Relaxed structures: Sn5SSe3Te

A uniaxial stress strained Sn5SSe3Te along [0001]. Positive strain is tensile. The atoms and the rest of the lattice relaxed, so that the only stress is the imposed one.

Sn5SSe3Te (R3m), relaxed in SG4 (VASP):
{"group": "R3m", "cell": {"a": 4.211, "c": 51.303}, "sites": [["S", "3a", 0, 0, 0.5008], ["Se", "3a", 0, 0, 0.1044], ["Se", "3a", 0, 0, 0.2968], ["Se", "3a", 0, 0, 0.8974], ["Sn", "3a", 0, 0, 0.1976], ["Sn", "3a", 0, 0, 0.4048], ["Sn", "3a", 0, 0, 0.5971], ["Sn", "3a", 0, 0, 0.8041], ["Sn", "3a", 0, 0, 0.9964], ["Te", "3a", 0, 0, 0.7006]]}

Sn5SSe3Te (R3m), relaxed in LDA (VASP):
{"group": "R3m", "cell": {"a": 4.198, "c": 51.178}, "sites": [["S", "3a", 0, 0, 0.4991], ["Se", "3a", 0, 0, 0.1025], ["Se", "3a", 0, 0, 0.7032], ["Se", "3a", 0, 0, 0.8956], ["Sn", "3a", 0, 0, 0.0036], ["Sn", "3a", 0, 0, 0.196], ["Sn", "3a", 0, 0, 0.4029], ["Sn", "3a", 0, 0, 0.5953], ["Sn", "3a", 0, 0, 0.8023], ["Te", "3a", 0, 0, 0.2994]]}

Sn5SSe3Te (R3m), relaxed in HISS (our DFT code):
{"group": "R3m", "cell": {"a": 4.23, "c": 54.9}, "sites": [["S", "3a", 0, 0, 0.4953], ["Se", "3a", 0, 0, 0.0987], ["Se", "3a", 0, 0, 0.6993], ["Se", "3a", 0, 0, 0.8933], ["Sn", "3a", 0, 0, 0.0063], ["Sn", "3a", 0, 0, 0.1999], ["Sn", "3a", 0, 0, 0.4055], ["Sn", "3a", 0, 0, 0.5995], ["Sn", "3a", 0, 0, 0.805], ["Te", "3a", 0, 0, 0.2974]]}

Sn5SSe3Te (R3m), -1.5% uniaxial strain along [0001], relaxed in r2SCAN (our DFT code):
{"group": "R3m", "cell": {"a": 4.258, "c": 53.034}, "sites": [["S", "3a", 0, 0, 0.4992], ["Se", "3a", 0, 0, 0.1023], ["Se", "3a", 0, 0, 0.7029], ["Se", "3a", 0, 0, 0.896], ["Sn", "3a", 0, 0, 0.0033], ["Sn", "3a", 0, 0, 0.1963], ["Sn", "3a", 0, 0, 0.4026], ["Sn", "3a", 0, 0, 0.5956], ["Sn", "3a", 0, 0, 0.8021], ["Te", "3a", 0, 0, 0.2995]]}

Sn5SSe3Te (R3m), -1.5% uniaxial strain along [0001], relaxed in PBEsol (our DFT code):
{"group": "R3m", "cell": {"a": 4.25, "c": 50.808}, "sites": [["S", "3a", 0, 0, 0.4992], ["Se", "3a", 0, 0, 0.1025], ["Se", "3a", 0, 0, 0.7031], ["Se", "3a", 0, 0, 0.8957], ["Sn", "3a", 0, 0, 0.0036], ["Sn", "3a", 0, 0, 0.1959], ["Sn", "3a", 0, 0, 0.4029], ["Sn", "3a", 0, 0, 0.5952], ["Sn", "3a", 0, 0, 0.8024], ["Te", "3a", 0, 0, 0.2994]]}

Sn5SSe3Te (R3m), -1.5% uniaxial strain along [0001], relaxed in HSE06 (our DFT code):
{"group": "R3m", "cell": {"a": 4.254, "c": 52.971}, "sites": [["S", "3a", 0, 0, 0.4992], ["Se", "3a", 0, 0, 0.1022], ["Se", "3a", 0, 0, 0.7028], ["Se", "3a", 0, 0, 0.8961], ["Sn", "3a", 0, 0, 0.0034], ["Sn", "3a", 0, 0, 0.1964], ["Sn", "3a", 0, 0, 0.4026], ["Sn", "3a", 0, 0, 0.5958], ["Sn", "3a", 0, 0, 0.8021], ["Te", "3a", 0, 0, 0.2995]]}

Sn5SSe3Te (R3m), -1.5% uniaxial strain along [0001], relaxed in HISS (our DFT code):
{"group": "R3m", "cell": {"a": 4.226, "c": 54.044}, "sites": [["S", "3a", 0, 0, 0.5007], ["Se", "3a", 0, 0, 0.1036], ["Se", "3a", 0, 0, 0.2973], ["Se", "3a", 0, 0, 0.8979], ["Sn", "3a", 0, 0, 0.1981], ["Sn", "3a", 0, 0, 0.4041], ["Sn", "3a", 0, 0, 0.5975], ["Sn", "3a", 0, 0, 0.8034], ["Sn", "3a", 0, 0, 0.9968], ["Te", "3a", 0, 0, 0.7005]]}

Sn5SSe3Te (R3m), -1.5% uniaxial strain along [0001], relaxed in LDA (CP2K):
{"group": "R3m", "cell": {"a": 4.215, "c": 50.518}, "sites": [["S", "3a", 0, 0, 0.4991], ["Se", "3a", 0, 0, 0.1024], ["Se", "3a", 0, 0, 0.7031], ["Se", "3a", 0, 0, 0.8957], ["Sn", "3a", 0, 0, 0.0036], ["Sn", "3a", 0, 0, 0.1961], ["Sn", "3a", 0, 0, 0.4028], ["Sn", "3a", 0, 0, 0.5953], ["Sn", "3a", 0, 0, 0.8022], ["Te", "3a", 0, 0, 0.2994]]}

Sn5SSe3Te (R3m), -0.75% uniaxial strain along [0001], relaxed in r2SCAN (our DFT code):
{"group": "R3m", "cell": {"a": 4.248, "c": 53.438}, "sites": [["S", "3a", 0, 0, 0.4993], ["Se", "3a", 0, 0, 0.1023], ["Se", "3a", 0, 0, 0.7029], ["Se", "3a", 0, 0, 0.8961], ["Sn", "3a", 0, 0, 0.0032], ["Sn", "3a", 0, 0, 0.1963], ["Sn", "3a", 0, 0, 0.4025], ["Sn", "3a", 0, 0, 0.5956], ["Sn", "3a", 0, 0, 0.802], ["Te", "3a", 0, 0, 0.2995]]}

Sn5SSe3Te (R3m), -0.75% uniaxial strain along [0001], relaxed in PBEsol (our DFT code):
{"group": "R3m", "cell": {"a": 4.239, "c": 51.195}, "sites": [["S", "3a", 0, 0, 0.5008], ["Se", "3a", 0, 0, 0.1043], ["Se", "3a", 0, 0, 0.2969], ["Se", "3a", 0, 0, 0.8975], ["Sn", "3a", 0, 0, 0.1977], ["Sn", "3a", 0, 0, 0.4047], ["Sn", "3a", 0, 0, 0.5972], ["Sn", "3a", 0, 0, 0.804], ["Sn", "3a", 0, 0, 0.9964], ["Te", "3a", 0, 0, 0.7006]]}

Sn5SSe3Te (R3m), -0.75% uniaxial strain along [0001], relaxed in HSE06 (our DFT code):
{"group": "R3m", "cell": {"a": 4.262, "c": 53.375}, "sites": [["S", "3a", 0, 0, 0.5023], ["Se", "3a", 0, 0, 0.1046], ["Se", "3a", 0, 0, 0.705], ["Se", "3a", 0, 0, 0.8987], ["Sn", "3a", 0, 0, 0.0008], ["Sn", "3a", 0, 0, 0.1943], ["Sn", "3a", 0, 0, 0.4001], ["Sn", "3a", 0, 0, 0.5935], ["Sn", "3a", 0, 0, 0.7997], ["Te", "3a", 0, 0, 0.3011]]}

Sn5SSe3Te (R3m), -0.75% uniaxial strain along [0001], relaxed in HISS (our DFT code):
{"group": "R3m", "cell": {"a": 4.238, "c": 54.456}, "sites": [["S", "3a", 0, 0, 0.5033], ["Se", "3a", 0, 0, 0.1052], ["Se", "3a", 0, 0, 0.7057], ["Se", "3a", 0, 0, 0.8997], ["Sn", "3a", 0, 0, 0.1937], ["Sn", "3a", 0, 0, 0.3992], ["Sn", "3a", 0, 0, 0.5929], ["Sn", "3a", 0, 0, 0.7988], ["Sn", "3a", 0, 0, 0.9998], ["Te", "3a", 0, 0, 0.3017]]}

Sn5SSe3Te (R3m), -0.75% uniaxial strain along [0001], relaxed in LDA (CP2K):
{"group": "R3m", "cell": {"a": 4.204, "c": 50.902}, "sites": [["S", "3a", 0, 0, 0.5009], ["Se", "3a", 0, 0, 0.1043], ["Se", "3a", 0, 0, 0.2969], ["Se", "3a", 0, 0, 0.8976], ["Sn", "3a", 0, 0, 0.1978], ["Sn", "3a", 0, 0, 0.4046], ["Sn", "3a", 0, 0, 0.5972], ["Sn", "3a", 0, 0, 0.8038], ["Sn", "3a", 0, 0, 0.9964], ["Te", "3a", 0, 0, 0.7006]]}

Sn5SSe3Te (R3m), +0.75% uniaxial strain along [0001], relaxed in r2SCAN (our DFT code):
{"group": "R3m", "cell": {"a": 4.253, "c": 54.246}, "sites": [["S", "3a", 0, 0, 0.5042], ["Se", "3a", 0, 0, 0.1064], ["Se", "3a", 0, 0, 0.3], ["Se", "3a", 0, 0, 0.9006], ["Sn", "3a", 0, 0, 0.1955], ["Sn", "3a", 0, 0, 0.4012], ["Sn", "3a", 0, 0, 0.5949], ["Sn", "3a", 0, 0, 0.8008], ["Sn", "3a", 0, 0, 0.9941], ["Te", "3a", 0, 0, 0.7022]]}

Sn5SSe3Te (R3m), +0.75% uniaxial strain along [0001], relaxed in PBEsol (our DFT code):
{"group": "R3m", "cell": {"a": 4.217, "c": 51.968}, "sites": [["S", "3a", 0, 0, 0.5008], ["Se", "3a", 0, 0, 0.1042], ["Se", "3a", 0, 0, 0.297], ["Se", "3a", 0, 0, 0.8976], ["Sn", "3a", 0, 0, 0.1977], ["Sn", "3a", 0, 0, 0.4046], ["Sn", "3a", 0, 0, 0.5972], ["Sn", "3a", 0, 0, 0.8039], ["Sn", "3a", 0, 0, 0.9965], ["Te", "3a", 0, 0, 0.7006]]}

Sn5SSe3Te (R3m), +0.75% uniaxial strain along [0001], relaxed in HSE06 (our DFT code):
{"group": "R3m", "cell": {"a": 4.248, "c": 54.181}, "sites": [["S", "3a", 0, 0, 0.5041], ["Se", "3a", 0, 0, 0.1063], ["Se", "3a", 0, 0, 0.3], ["Se", "3a", 0, 0, 0.9007], ["Sn", "3a", 0, 0, 0.1955], ["Sn", "3a", 0, 0, 0.4013], ["Sn", "3a", 0, 0, 0.595], ["Sn", "3a", 0, 0, 0.8008], ["Sn", "3a", 0, 0, 0.9942], ["Te", "3a", 0, 0, 0.7022]]}

Sn5SSe3Te (R3m), +0.75% uniaxial strain along [0001], relaxed in HISS (our DFT code):
{"group": "R3m", "cell": {"a": 4.223, "c": 55.279}, "sites": [["S", "3a", 0, 0, 0.4951], ["Se", "3a", 0, 0, 0.0985], ["Se", "3a", 0, 0, 0.6991], ["Se", "3a", 0, 0, 0.8933], ["Sn", "3a", 0, 0, 0.0063], ["Sn", "3a", 0, 0, 0.2001], ["Sn", "3a", 0, 0, 0.4055], ["Sn", "3a", 0, 0, 0.5997], ["Sn", "3a", 0, 0, 0.805], ["Te", "3a", 0, 0, 0.2973]]}

Sn5SSe3Te (R3m), +0.75% uniaxial strain along [0001], relaxed in LDA (CP2K):
{"group": "R3m", "cell": {"a": 4.187, "c": 51.672}, "sites": [["S", "3a", 0, 0, 0.5021], ["Se", "3a", 0, 0, 0.1052], ["Se", "3a", 0, 0, 0.298], ["Se", "3a", 0, 0, 0.8987], ["Sn", "3a", 0, 0, 0.1969], ["Sn", "3a", 0, 0, 0.4034], ["Sn", "3a", 0, 0, 0.5962], ["Sn", "3a", 0, 0, 0.8028], ["Sn", "3a", 0, 0, 0.9954], ["Te", "3a", 0, 0, 0.7013]]}

Sn5SSe3Te (R3m), +1.5% uniaxial strain along [0001], relaxed in r2SCAN (our DFT code):
{"group": "R3m", "cell": {"a": 4.248, "c": 54.649}, "sites": [["S", "3a", 0, 0, 0.5044], ["Se", "3a", 0, 0, 0.1066], ["Se", "3a", 0, 0, 0.3002], ["Se", "3a", 0, 0, 0.9009], ["Sn", "3a", 0, 0, 0.1953], ["Sn", "3a", 0, 0, 0.401], ["Sn", "3a", 0, 0, 0.5948], ["Sn", "3a", 0, 0, 0.8006], ["Sn", "3a", 0, 0, 0.994], ["Te", "3a", 0, 0, 0.7023]]}

Sn5SSe3Te (R3m), +1.5% uniaxial strain along [0001], relaxed in PBEsol (our DFT code):
{"group": "R3m", "cell": {"a": 4.207, "c": 52.355}, "sites": [["S", "3a", 0, 0, 0.5008], ["Se", "3a", 0, 0, 0.1042], ["Se", "3a", 0, 0, 0.297], ["Se", "3a", 0, 0, 0.8976], ["Sn", "3a", 0, 0, 0.1978], ["Sn", "3a", 0, 0, 0.4045], ["Sn", "3a", 0, 0, 0.5973], ["Sn", "3a", 0, 0, 0.8038], ["Sn", "3a", 0, 0, 0.9965], ["Te", "3a", 0, 0, 0.7006]]}

Sn5SSe3Te (R3m), +1.5% uniaxial strain along [0001], relaxed in SG4 (VASP):
{"group": "R3m", "cell": {"a": 4.189, "c": 52.087}, "sites": [["S", "3a", 0, 0, 0.4992], ["Se", "3a", 0, 0, 0.1025], ["Se", "3a", 0, 0, 0.7031], ["Se", "3a", 0, 0, 0.8956], ["Sn", "3a", 0, 0, 0.0036], ["Sn", "3a", 0, 0, 0.196], ["Sn", "3a", 0, 0, 0.4029], ["Sn", "3a", 0, 0, 0.5954], ["Sn", "3a", 0, 0, 0.8024], ["Te", "3a", 0, 0, 0.2994]]}

Sn5SSe3Te (R3m), +1.5% uniaxial strain along [0001], relaxed in LDA (VASP):
{"group": "R3m", "cell": {"a": 4.176, "c": 51.972}, "sites": [["S", "3a", 0, 0, 0.4991], ["Se", "3a", 0, 0, 0.1024], ["Se", "3a", 0, 0, 0.7031], ["Se", "3a", 0, 0, 0.8957], ["Sn", "3a", 0, 0, 0.0036], ["Sn", "3a", 0, 0, 0.1961], ["Sn", "3a", 0, 0, 0.4028], ["Sn", "3a", 0, 0, 0.5954], ["Sn", "3a", 0, 0, 0.8023], ["Te", "3a", 0, 0, 0.2994]]}

Sn5SSe3Te (R3m), +1.5% uniaxial strain along [0001], relaxed in HSE06 (our DFT code):
{"group": "R3m", "cell": {"a": 4.241, "c": 54.585}, "sites": [["S", "3a", 0, 0, 0.5042], ["Se", "3a", 0, 0, 0.1064], ["Se", "3a", 0, 0, 0.3002], ["Se", "3a", 0, 0, 0.9008], ["Sn", "3a", 0, 0, 0.1954], ["Sn", "3a", 0, 0, 0.4011], ["Sn", "3a", 0, 0, 0.5949], ["Sn", "3a", 0, 0, 0.8006], ["Sn", "3a", 0, 0, 0.9941], ["Te", "3a", 0, 0, 0.7023]]}

Sn5SSe3Te (R3m), +1.5% uniaxial strain along [0001], relaxed in HISS (our DFT code):
{"group": "R3m", "cell": {"a": 4.217, "c": 55.69}, "sites": [["S", "3a", 0, 0, 0.495], ["Se", "3a", 0, 0, 0.0984], ["Se", "3a", 0, 0, 0.699], ["Se", "3a", 0, 0, 0.8931], ["Sn", "3a", 0, 0, 0.0065], ["Sn", "3a", 0, 0, 0.2001], ["Sn", "3a", 0, 0, 0.4057], ["Sn", "3a", 0, 0, 0.5998], ["Sn", "3a", 0, 0, 0.8052], ["Te", "3a", 0, 0, 0.2972]]}

Sn5SSe3Te (R3m), +1.5% uniaxial strain along [0001], other dimensions held, relaxed in r2SCAN (our DFT code) (doubtful: a control may not isolate what it is meant to, or may not be quite as described):
{"group": "R3m", "cell": {"a": 4.261, "c": 54.649}, "sites": [["S", "3a", 0, 0, 0.5031], ["Se", "3a", 0, 0, 0.1052], ["Se", "3a", 0, 0, 0.7056], ["Se", "3a", 0, 0, 0.8993], ["Sn", "3a", 0, 0, 0], ["Sn", "3a", 0, 0, 0.1938], ["Sn", "3a", 0, 0, 0.3995], ["Sn", "3a", 0, 0, 0.593], ["Sn", "3a", 0, 0, 0.7991], ["Te", "3a", 0, 0, 0.3014]]}

Sn5SSe3Te (R3m), +1.5% uniaxial strain along [0001], other dimensions held, relaxed in PBEsol (our DFT code):
{"group": "R3m", "cell": {"a": 4.228, "c": 52.355}, "sites": [["S", "3a", 0, 0, 0.4993], ["Se", "3a", 0, 0, 0.1025], ["Se", "3a", 0, 0, 0.7031], ["Se", "3a", 0, 0, 0.8959], ["Sn", "3a", 0, 0, 0.0034], ["Sn", "3a", 0, 0, 0.1961], ["Sn", "3a", 0, 0, 0.4027], ["Sn", "3a", 0, 0, 0.5954], ["Sn", "3a", 0, 0, 0.8022], ["Te", "3a", 0, 0, 0.2995]]}

Sn5SSe3Te (R3m), +1.5% uniaxial strain along [0001], other dimensions held, relaxed in HSE06 (our DFT code) (doubtful: a control may not isolate what it is meant to, or may not be quite as described):
{"group": "R3m", "cell": {"a": 4.253, "c": 54.585}, "sites": [["S", "3a", 0, 0, 0.503], ["Se", "3a", 0, 0, 0.105], ["Se", "3a", 0, 0, 0.7054], ["Se", "3a", 0, 0, 0.8994], ["Sn", "3a", 0, 0, 0.0001], ["Sn", "3a", 0, 0, 0.194], ["Sn", "3a", 0, 0, 0.3995], ["Sn", "3a", 0, 0, 0.5931], ["Sn", "3a", 0, 0, 0.7991], ["Te", "3a", 0, 0, 0.3014]]}

Sn5SSe3Te (R3m), +1.5% uniaxial strain along [0001], other dimensions held, relaxed in HISS (our DFT code) (doubtful: a control may not isolate what it is meant to, or may not be quite as described):
{"group": "R3m", "cell": {"a": 4.231, "c": 55.69}, "sites": [["S", "3a", 0, 0, 0.5038], ["Se", "3a", 0, 0, 0.1056], ["Se", "3a", 0, 0, 0.706], ["Se", "3a", 0, 0, 0.9002], ["Sn", "3a", 0, 0, 0.1935], ["Sn", "3a", 0, 0, 0.3987], ["Sn", "3a", 0, 0, 0.5926], ["Sn", "3a", 0, 0, 0.7984], ["Sn", "3a", 0, 0, 0.9993], ["Te", "3a", 0, 0, 0.302]]}

Sn5SSe3Te (R3m), +1.5% uniaxial strain along [0001], other dimensions held, relaxed in LDA (CP2K) (doubtful: a control may not isolate what it is meant to, or may not be quite as described):
{"group": "R3m", "cell": {"a": 4.195, "c": 52.056}, "sites": [["S", "3a", 0, 0, 0.499], ["Se", "3a", 0, 0, 0.1026], ["Se", "3a", 0, 0, 0.2956], ["Se", "3a", 0, 0, 0.8962], ["Sn", "3a", 0, 0, 0.1993], ["Sn", "3a", 0, 0, 0.406], ["Sn", "3a", 0, 0, 0.5988], ["Sn", "3a", 0, 0, 0.8051], ["Sn", "3a", 0, 0, 0.998], ["Te", "3a", 0, 0, 0.6994]]}
